Relaxed structures: Sr2SnSb2

One point defect at a time was put into Sr2SnSb2: Sn vacancy; Sb-on-Sn antisite; H interstitial. The perfect cell has 30 atoms. Its lattice was held, and the atoms relaxed.

Sr2SnSb2 (P4/mbm), relaxed in r2SCAN:
{"group": "P4/mbm", "cell": {"a": 8.333, "c": 4.726}, "sites": [["Sb", "4h", 0.1283, 0.3717, 0.5], ["Sn", "2b", 0, 0, 0.5], ["Sr", "4g", 0.1742, 0.6742, 0]]}

Sr2SnSb2 (P4/mbm), relaxed in PBEsol:
{"group": "P4/mbm", "cell": {"a": 8.205, "c": 4.671}, "sites": [["Sb", "4h", 0.1299, 0.3701, 0.5], ["Sn", "2b", 0, 0, 0.5], ["Sr", "4g", 0.173, 0.673, 0]]}

A neutral Sn vacancy in Sr2SnSb2 (P4/mbm), 30-atom cell, relaxed in r2SCAN:
{"group": "P4/m", "cell": {"a": 8.333, "c": 14.179}, "sites": [["Sb", "4j", 0.115, 0.3716, 0], ["Sb", "8l", 0.1351, 0.3808, 0.3336], ["Sn", "1c", 0.5, 0.5, 0], ["Sn", "2g", 0, 0, 0.3246], ["Sn", "2h", 0.5, 0.5, 0.349], ["Sr", "4k", 0.163, 0.6875, 0.5], ["Sr", "8l", 0.1784, 0.6751, 0.1655]]}

A neutral Sn vacancy in Sr2SnSb2 (P4/mbm), 30-atom cell, relaxed in PBEsol:
{"group": "P4/m", "cell": {"a": 8.205, "c": 14.012}, "sites": [["Sb", "4j", 0.1159, 0.3679, 0], ["Sb", "8l", 0.1329, 0.3766, 0.3332], ["Sn", "1c", 0.5, 0.5, 0], ["Sn", "2g", 0, 0, 0.3268], ["Sn", "2h", 0.5, 0.5, 0.3446], ["Sr", "4k", 0.1659, 0.6838, 0.5], ["Sr", "8l", 0.1787, 0.6731, 0.1653]]}

A neutral Sb-on-Sn antisite in Sr2SnSb2 (P4/mbm), 30-atom cell, relaxed in r2SCAN:
{"group": "P4/m", "cell": {"a": 8.333, "c": 14.179}, "sites": [["Sb", "1a", 0, 0, 0], ["Sb", "4j", 0.1312, 0.3719, 0], ["Sb", "8l", 0.1298, 0.3736, 0.3333], ["Sn", "1c", 0.5, 0.5, 0], ["Sn", "2g", 0, 0, 0.338], ["Sn", "2h", 0.5, 0.5, 0.3382], ["Sr", "4k", 0.1729, 0.6767, 0.5], ["Sr", "8l", 0.1715, 0.6754, 0.1661]]}

A neutral Sb-on-Sn antisite in Sr2SnSb2 (P4/mbm), 30-atom cell, relaxed in PBEsol:
{"group": "P4/m", "cell": {"a": 8.205, "c": 14.012}, "sites": [["Sb", "1a", 0, 0, 0], ["Sb", "4j", 0.1327, 0.3708, 0], ["Sb", "8l", 0.1302, 0.3712, 0.3334], ["Sn", "1c", 0.5, 0.5, 0], ["Sn", "2g", 0, 0, 0.3393], ["Sn", "2h", 0.5, 0.5, 0.3356], ["Sr", "4k", 0.1729, 0.6742, 0.5], ["Sr", "8l", 0.1707, 0.6745, 0.1664]]}

A neutral H interstitial in Sr2SnSb2 (P4/mbm), 30-atom cell, relaxed in r2SCAN:
{"group": "P4", "cell": {"a": 8.333, "c": 14.179}, "sites": [["H", "1a", 0, 0, 0.3853], ["Sb", "4d", 0.1276, 0.6279, 0.834], ["Sb", "4d", 0.1286, 0.6312, 0.5009], ["Sb", "4d", 0.1321, 0.6245, 0.1672], ["Sn", "1a", 0, 0, 0.1568], ["Sn", "1a", 0, 0, 0.5179], ["Sn", "1a", 0, 0, 0.826], ["Sn", "1b", 0.5, 0.5, 0.1574], ["Sn", "1b", 0.5, 0.5, 0.4957], ["Sn", "1b", 0.5, 0.5, 0.8376], ["Sr", "4d", 0.1714, 0.324, 0.3336], ["Sr", "4d", 0.1716, 0.3224, 0.9994], ["Sr", "4d", 0.1786, 0.3326, 0.6662]]}

A neutral H interstitial in Sr2SnSb2 (P4/mbm), 30-atom cell, relaxed in PBEsol:
{"group": "P4", "cell": {"a": 8.205, "c": 14.012}, "sites": [["H", "1a", 0, 0, 0.3785], ["Sb", "4d", 0.1312, 0.627, 0.8343], ["Sb", "4d", 0.1338, 0.6277, 0.501], ["Sb", "4d", 0.1344, 0.6249, 0.1674], ["Sn", "1a", 0, 0, 0.1581], ["Sn", "1a", 0, 0, 0.5173], ["Sn", "1a", 0, 0, 0.8281], ["Sn", "1b", 0.5, 0.5, 0.1625], ["Sn", "1b", 0.5, 0.5, 0.4917], ["Sn", "1b", 0.5, 0.5, 0.8342], ["Sr", "4d", 0.1666, 0.3203, 0.3336], ["Sr", "4d", 0.17, 0.323, 0.9996], ["Sr", "4d", 0.1739, 0.3296, 0.667]]}
